Relaxed structures: Nb5Mo3

Films of Nb5Mo3 with (110) faces were cut to different thicknesses. Each has the bulk's composition, and bare surfaces. The in-plane lattice was held at the bulk's, and all atoms relaxed.

The (110) surface of Nb5Mo3 (P4/mmm), 4.5 Å film, relaxed in r2SCAN:
16
Lattice="13.0209 0 0 0 4.5708 0 0 0 15.2689" pbc="T T F"
Mo 1.635 0 6.615
Nb 4.95 0 6.589
Nb 8.071 0 6.589
Mo 11.386 0 6.615
Nb 0 2.285 6.598
Nb 3.142 2.285 6.553
Mo 6.51 2.285 6.622
Nb 9.879 2.285 6.553
Mo 6.51 0 8.647
Nb 0 0 8.671
Nb 3.142 0 8.716
Nb 9.879 0 8.716
Mo 1.635 2.285 8.654
Nb 4.95 2.285 8.68
Nb 8.071 2.285 8.68
Mo 11.386 2.285 8.654

The (110) surface of Nb5Mo3 (P4/mmm), 4.5 Å film, relaxed in PBEsol:
16
Lattice="12.8851 0 0 0 4.5379 0 0 0 15.2689" pbc="T T F"
Mo 1.613 0 6.635
Nb 4.88 0 6.573
Nb 8.005 0 6.573
Mo 11.272 0 6.635
Nb 0 2.269 6.591
Nb 3.144 2.269 6.554
Mo 6.443 2.269 6.645
Nb 9.741 2.269 6.554
Mo 6.443 0 8.624
Mo 1.613 2.269 8.634
Mo 11.272 2.269 8.634
Nb 0 0 8.678
Nb 3.144 0 8.715
Nb 9.741 0 8.715
Nb 4.88 2.269 8.695
Nb 8.005 2.269 8.695

The (110) surface of Nb5Mo3 (P4/mmm), 6.8 Å film, relaxed in r2SCAN:
24
Lattice="13.0209 0 0 0 4.5708 0 0 0 17.5379" pbc="T T F"
Nb 4.96 0 6.54
Nb 8.061 0 6.54
Nb 3.139 2.285 6.513
Nb 9.882 2.285 6.513
Mo 1.632 0 6.562
Mo 11.389 0 6.562
Nb 0 2.285 6.561
Mo 6.51 2.285 6.56
Nb 0 0 8.769
Nb 3.186 0 8.769
Mo 6.51 0 8.769
Nb 9.835 0 8.769
Mo 1.636 2.285 8.769
Nb 4.923 2.285 8.769
Nb 8.098 2.285 8.769
Mo 11.385 2.285 8.769
Mo 1.632 0 10.976
Nb 4.96 0 10.998
Nb 8.061 0 10.998
Mo 11.389 0 10.976
Nb 0 2.285 10.977
Nb 3.139 2.285 11.025
Mo 6.51 2.285 10.978
Nb 9.882 2.285 11.025

The (110) surface of Nb5Mo3 (P4/mmm), 6.8 Å film, relaxed in PBEsol:
24
Lattice="12.8851 0 0 0 4.5379 0 0 0 17.5379" pbc="T T F"
Nb 4.894 0 6.548
Nb 7.991 0 6.548
Nb 3.127 2.269 6.53
Nb 9.758 2.269 6.53
Mo 1.614 0 6.585
Mo 11.271 0 6.585
Nb 0 2.269 6.571
Mo 6.443 2.269 6.583
Nb 0 0 8.769
Nb 3.162 0 8.769
Mo 6.443 0 8.769
Nb 9.723 0 8.769
Mo 1.619 2.269 8.769
Nb 4.867 2.269 8.769
Nb 8.018 2.269 8.769
Mo 11.267 2.269 8.769
Mo 1.614 0 10.952
Nb 4.894 0 10.99
Nb 7.991 0 10.99
Mo 11.271 0 10.952
Nb 0 2.269 10.967
Nb 3.127 2.269 11.008
Mo 6.443 2.269 10.954
Nb 9.758 2.269 11.008

The (110) surface of Nb5Mo3 (P4/mmm), 9.1 Å film, relaxed in r2SCAN:
32
Lattice="13.0209 0 0 0 4.5708 0 0 0 19.8068" pbc="T T F"
Nb 3.14 2.285 6.539
Nb 9.881 2.285 6.539
Mo 1.618 0 6.564
Nb 4.956 0 6.566
Nb 8.065 0 6.566
Mo 11.403 0 6.564
Nb 0 2.285 6.587
Mo 6.51 2.285 6.562
Nb 3.185 0 8.747
Nb 9.836 0 8.747
Nb 4.922 2.285 8.742
Nb 8.098 2.285 8.742
Nb 0 0 8.757
Mo 6.51 0 8.751
Mo 1.628 2.285 8.75
Mo 11.393 2.285 8.75
Nb 0 2.285 11.05
Mo 1.628 0 11.056
Nb 4.922 0 11.064
Nb 8.098 0 11.064
Mo 11.393 0 11.056
Nb 3.185 2.285 11.06
Mo 6.51 2.285 11.056
Nb 9.836 2.285 11.06
Nb 0 0 13.219
Mo 6.51 0 13.245
Mo 1.618 2.285 13.243
Nb 4.956 2.285 13.24
Nb 8.065 2.285 13.24
Mo 11.403 2.285 13.243
Nb 3.14 0 13.268
Nb 9.881 0 13.268

The (110) surface of Nb5Mo3 (P4/mmm), 9.1 Å film, relaxed in PBEsol:
32
Lattice="12.8851 0 0 0 4.5379 0 0 0 19.8068" pbc="T T F"
Mo 1.599 0 6.594
Nb 4.891 0 6.576
Nb 7.994 0 6.576
Mo 11.286 0 6.594
Nb 0 2.269 6.601
Nb 3.129 2.269 6.555
Mo 6.443 2.269 6.591
Nb 9.756 2.269 6.555
Nb 0 0 8.767
Nb 3.162 0 8.756
Mo 6.443 0 8.758
Nb 9.723 0 8.756
Mo 1.612 2.269 8.759
Nb 4.866 2.269 8.753
Nb 8.019 2.269 8.753
Mo 11.273 2.269 8.759
Mo 1.612 0 11.048
Mo 11.273 0 11.048
Nb 0 2.269 11.04
Mo 6.443 2.269 11.049
Nb 4.866 0 11.054
Nb 8.019 0 11.054
Nb 3.162 2.269 11.05
Nb 9.723 2.269 11.05
Nb 0 0 13.206
Mo 6.443 0 13.216
Mo 1.599 2.269 13.213
Nb 4.891 2.269 13.231
Nb 7.994 2.269 13.231
Mo 11.286 2.269 13.213
Nb 3.129 0 13.252
Nb 9.756 0 13.252

The (110) surface of Nb5Mo3 (P4/mmm), 11.3 Å film, relaxed in r2SCAN:
40
Lattice="13.0209 0 0 0 4.5708 0 0 0 22.0757" pbc="T T F"
Mo 1.627 0 6.543
Nb 4.964 0 6.534
Nb 8.057 0 6.534
Mo 11.394 0 6.543
Nb 3.127 2.285 6.512
Mo 6.51 2.285 6.54
Nb 9.894 2.285 6.512
Nb 0 2.285 6.569
Nb 3.185 0 8.744
Mo 6.51 0 8.737
Nb 9.836 0 8.744
Mo 1.627 2.285 8.742
Nb 4.924 2.285 8.741
Nb 8.097 2.285 8.741
Mo 11.394 2.285 8.742
Nb 0 0 8.764
Mo 1.631 0 11.038
Nb 4.941 0 11.038
Nb 8.08 0 11.038
Mo 11.39 0 11.038
Nb 0 2.285 11.038
Nb 3.171 2.285 11.038
Mo 6.51 2.285 11.038
Nb 9.85 2.285 11.038
Nb 0 0 13.312
Nb 3.185 0 13.332
Mo 6.51 0 13.339
Nb 9.836 0 13.332
Mo 1.627 2.285 13.334
Nb 4.924 2.285 13.335
Nb 8.097 2.285 13.335
Mo 11.394 2.285 13.334
Mo 1.627 0 15.532
Nb 4.964 0 15.542
Nb 8.057 0 15.542
Mo 11.394 0 15.532
Nb 0 2.285 15.507
Mo 6.51 2.285 15.536
Nb 3.127 2.285 15.564
Nb 9.894 2.285 15.564

The (110) surface of Nb5Mo3 (P4/mmm), 11.3 Å film, relaxed in PBEsol:
40
Lattice="12.8851 0 0 0 4.5379 0 0 0 22.0757" pbc="T T F"
Nb 3.12 2.269 6.539
Nb 9.765 2.269 6.539
Mo 1.61 0 6.586
Nb 4.896 0 6.56
Nb 7.989 0 6.56
Mo 11.275 0 6.586
Nb 0 2.269 6.599
Mo 6.443 2.269 6.58
Nb 0 0 8.781
Nb 3.162 0 8.761
Mo 6.443 0 8.755
Nb 9.723 0 8.761
Mo 1.611 2.269 8.76
Nb 4.866 2.269 8.758
Nb 8.019 2.269 8.758
Mo 11.275 2.269 8.76
Mo 1.614 0 11.038
Nb 4.883 0 11.038
Nb 8.002 0 11.038
Mo 11.271 0 11.038
Nb 0 2.269 11.038
Nb 3.148 2.269 11.038
Mo 6.443 2.269 11.038
Nb 9.738 2.269 11.038
Nb 0 0 13.295
Nb 3.162 0 13.314
Mo 6.443 0 13.321
Nb 9.723 0 13.314
Mo 1.611 2.269 13.316
Nb 4.866 2.269 13.318
Nb 8.019 2.269 13.318
Mo 11.275 2.269 13.316
Mo 1.61 0 15.49
Nb 4.896 0 15.515
Nb 7.989 0 15.515
Mo 11.275 0 15.49
Nb 0 2.269 15.476
Nb 3.12 2.269 15.537
Mo 6.443 2.269 15.496
Nb 9.765 2.269 15.537
